Tetragonal CrNi6P from first principles

This crystal was derived from CrNi6Sb (P4/mmm) by replacing Sb by P.

Structure relaxed by r2SCAN in the program VASP. Relaxed separately: PBEsol (VASP) and the machine-learned potential MACE-MPA-0.

Computing times, on virtual CPUs of a shared Intel Xeon server
Method | k-points | One run
r2SCAN (VASP) | 10×10×5 | not given
r2SCAN (GPAW) | 10×10×5 | 4.9 min on 8 CPUs
PBEsol (VASP) | 10×10×5 | not given
MVS (VASP) | 10×10×5 | not given
MACE-MPA-0 | n/a | under 1 s on 1 CPU
PBEsol+DMFT (w2dynamics) | 12×12×6 | not given
One run is the wall time to compute the 8-atom cell from scratch, at fixed geometry with those k-points, plus any analysis of its bands, orbitals and charges, which differs between methods. DMFT's k-points and times are for primitive cells, which can have fewer atoms, and one run covers its bands and all the iterations of its loop.

r2SCAN tends to overstate a metal's moments. The formation energy's elemental references include orthorhombic P. The density of states is a broadened average over interpolated bands, and can be 20% or more from the value at the Fermi level itself. Bulk CrNi6P was computed with parallel spins. At its relaxed geometry under PBEsol, the lower of two antiparallel starts ends about 35 meV per magnetic atom higher, and no other order was tried. That test may not hold for r2SCAN, which finds much larger moments.

The crystal is tetragonal (P4/mmm). Its primitive cell in extended XYZ format, in Å:
8
Lattice="2.4955 0 2.4955 2.4955 0 -2.4955 0 6.9289 0" pbc="T T T"
Cr 0 0 0
Ni 2.495 0 0
Ni 2.495 3.464 0
Ni 1.248 1.81 -1.248
Ni 1.248 5.119 -1.248
Ni 1.248 1.81 1.248
Ni 1.248 5.119 1.248
P 0 3.464 0

Property | r2SCAN | PBEsol | MACE-MPA-0
Formation energy (eV/atom) | −0.125 | −0.173 | −0.122
Spin moment per atom (μB) | 0.72 | 0.31 | n/a
Volume per atom (Å³) | 10.79 | 10.46 | 10.97
Bulk modulus (GPa) | n/a | n/a | 203
Density of states at E_F (states/eV per atom) | 0.95 | 1.07 | n/a

It has no band gap in r2SCAN, and the states at the Fermi level are mainly Ni d and Cr d. Dynamical mean-field theory (PBEsol+DMFT in w2dynamics; U = 4.5 eV and J = 0.7 eV on Cr d; U = 8.5 eV and J = 0.93 eV on Ni d; a static U of 2 eV on P p) describes the paramagnet at 600 K. Such results depend on U and J, and some true Mott insulators stay metals. The paramagnet is a bad metal, in which d electrons of Cr scatter too strongly to form quasiparticles, so it has no mass enhancement. It has unscreened d moments of up to 3.0 μB.

At 0 K, MACE-MPA-0 finds it unstable, with imaginary vibration in a supercell of 64 atoms (down to 59i cm⁻¹).